Trigonal ZrMo3S6Te2 from first principles

The starting structure is that of Mo2S3Te (P3m1), with 1/4 of the Mo replaced by Zr in one ordered arrangement.

The geometry is from rVV10 (420 eV cutoff) under symmetry constraints. Values from the hybrid HSE06+D3(BJ) and r2SCAN+D3(BJ) follow a separate relaxation.

Computing times, on virtual CPUs of a shared AMD EPYC server
Method | k-points | One run
rVV10 | 10×10×1 | 72 s on 1 CPU
r2SCAN+D3(BJ) | 10×10×1 | 3.7 min on 1 CPU
HSE06+D3(BJ) | 10×10×1 | 2.6 min on 8 CPUs
One run is the wall time to compute the 12-atom cell from scratch, at fixed geometry with those k-points, plus any analysis of its bands, orbitals and charges, which differs between methods.

The formation energy's elemental references include the S8 molecule. HSE06+D3(BJ): In tests on layered crystals, this functional made a layer's own lattice about 1% too small, and put the layers about 3% too close. HSE06+D3(BJ) tends to make a metal's bands too wide and its moments too large, so a GGA is often nearer to measurement. The spins were started parallel, and another order may lie lower. The geometry comes from the rVV10 functional, which tends to make lattice constants too large, by up to about 3%.

The crystal is trigonal (P3m1). Its primitive cell in POSCAR format:
ZrMo3S6Te2
1.0
3.4075 0 0
-1.7038 2.951 0
0 0 25.4523
S Zr Mo Te
6 1 3 2
Direct
0.6667 0.3333 0.4363
0.6667 0.3333 0.3077
0.3333 0.6667 0.1909
0.6667 0.3333 0.9301
0.6667 0.3333 0.8108
0.3333 0.6667 0.6943
0.3333 0.6667 0.3714
0.6667 0.3333 0.1332
0.3333 0.6667 0.8705
0.6667 0.3333 0.6368
0.3333 0.6667 0.0574
0.3333 0.6667 0.5607

Method | Formation energy (eV/atom) | Spin moment per atom (μB) | Volume per atom (Å³) | Bulk modulus (GPa)
rVV10 | −0.838 | 0.01 | 21.33 | 50
HSE06+D3(BJ) | −0.950 | 0.01 | 19.08 | n/a
r2SCAN+D3(BJ) | −0.946 | 0.00 | 20.61 | 51

It has no band gap in rVV10, and the states at the Fermi level are mainly Zr d, S p and Mo d. It has none in HSE06+D3(BJ) either.

At 0 K, rVV10 finds no imaginary vibration at the zone centre.